Relaxed structures: Mg2Zn3O5

In Mg2Zn3O5, one Zn atom in 9 (site 3 of 3) was replaced by Al, Fe or Ga. All runs used one cell of 30 atoms, in which the atoms and the lattice relaxed.

Mg2Zn3O5 (Cm), relaxed in PBEsol (VASP):
{"group": "Cm", "cell": {"a": 10.714, "b": 3.239, "c": 7.879, "beta": 119.92}, "sites": [["Mg", "2a", 0.3, 0.5, 0.2027], ["Mg", "2a", 0.4985, 0.5, 0.0002], ["O", "2a", 0.0994, 0.5, 0.1472], ["O", "2a", 0.2009, 0, 0.5499], ["O", "2a", 0.3, 0.5, 0.9523], ["O", "2a", 0.3996, 0, 0.3481], ["O", "2a", 0.5, 0.5, 0.7512], ["Zn", "2a", 0.0999, 0.5, 0.3987], ["Zn", "2a", 0.1998, 0, 0.8001], ["Zn", "2a", 0.4019, 0, 0.5995]]}

Al substituting for Zn (site 3 of 3) in Mg2Zn3O5 (Cm), 1 in 9, relaxed in PBEsol (VASP):
30
Lattice="5.3629 -4.8597 -0.0127 5.3629 4.8597 -0.0127 -3.9166 0 6.8322" pbc="T T T"
Mg 5.371 1.62 0.003
O 7.304 1.62 0.319
O 7.362 -1.78 0.383
O 1.999 0.16 0.396
Zn 2.443 -1.625 1.371
Zn 7.806 0.005 1.358
Al 2.434 1.62 1.366
O 4.392 -1.608 1.668
O 4.208 1.62 1.653
O 4.392 4.848 1.668
Zn 4.843 -3.24 2.694
Zn 4.823 -0.008 2.741
Zn 4.823 3.248 2.741
O 1.533 1.62 2.922
O 6.78 0.003 3.039
O 1.417 -1.623 3.051
Zn 1.946 -3.24 4.085
Zn 1.933 -0.011 4.086
Zn 1.933 3.251 4.086
O 3.916 -3.24 4.428
O 3.875 -0.005 4.471
O 3.875 3.245 4.471
Mg 4.404 -1.629 5.433
Mg -0.959 0.009 5.446
Mg 4.393 1.62 5.446
O 0.969 -3.24 5.814
O 0.976 0.004 5.819
O 0.976 3.236 5.819
Mg 1.476 -1.626 6.809
Mg -3.887 0.006 6.822

Fe substituting for Zn (site 3 of 3) in Mg2Zn3O5 (Cm), 1 in 9, spin-polarized, relaxed in PBEsol (VASP):
30
Lattice="5.3691 -4.8709 -0.0232 5.3691 4.8709 -0.0232 -3.9345 0 6.837" pbc="T T T"
Mg 5.388 -1.624 -0.023
Mg 0.019 0 0
O 7.339 -1.634 0.315
O 1.97 0.011 0.338
O 7.33 1.624 0.287
Zn 7.809 0.013 1.336
Zn 2.44 -1.637 1.359
Fe 2.442 1.624 1.363
O 4.391 -1.621 1.677
O 4.377 1.624 1.656
O 4.391 4.868 1.677
Zn 4.828 -3.247 2.711
Zn 4.846 -0.002 2.711
Zn 4.846 3.249 2.711
O 6.805 0.003 3.039
O 1.435 1.624 3.043
O 1.435 -1.627 3.062
Zn 1.928 -3.247 4.096
Zn 1.929 -0.006 4.088
Zn 1.929 3.253 4.088
O 3.881 -3.247 4.437
O 3.879 0.002 4.428
O 3.879 3.245 4.428
Mg 4.382 -1.621 5.419
Mg -0.987 -0.002 5.442
Mg 4.386 1.624 5.417
O 0.951 -3.247 5.817
O 0.949 -0.003 5.808
O 0.949 3.25 5.808
Mg 1.46 1.624 6.796

Ga substituting for Zn (site 3 of 3) in Mg2Zn3O5 (Cm), 1 in 9, relaxed in PBEsol (VASP):
30
Lattice="5.3748 -4.8736 -0.0117 5.3748 4.8736 -0.0117 -3.924 0 6.8531" pbc="T T T"
O 7.358 -1.713 0.348
O 7.328 1.625 0.311
O 1.983 0.089 0.36
Zn 2.448 -1.642 1.376
Zn 7.823 0.018 1.365
Ga 2.439 1.625 1.373
O 4.399 -1.617 1.681
O 4.299 1.625 1.675
O 4.399 4.866 1.681
Zn 4.837 -3.249 2.712
Zn 4.853 -0.018 2.749
Zn 4.853 3.267 2.749
O 1.495 1.625 3.002
O 1.435 -1.628 3.069
O 6.81 0.004 3.057
Zn 1.945 -3.249 4.108
Zn 1.945 -0.02 4.113
Zn 1.945 3.269 4.113
O 3.912 -3.249 4.449
O 3.892 -0.002 4.473
O 3.892 3.251 4.473
Mg 4.412 -1.629 5.436
Mg -0.962 0.005 5.448
Mg 4.403 1.625 5.453
O 0.966 -3.249 5.836
O 0.97 0.004 5.837
O 0.97 3.245 5.837
Mg 1.461 -1.627 6.831
Mg -3.914 0.002 6.843
Mg 1.471 1.625 6.839
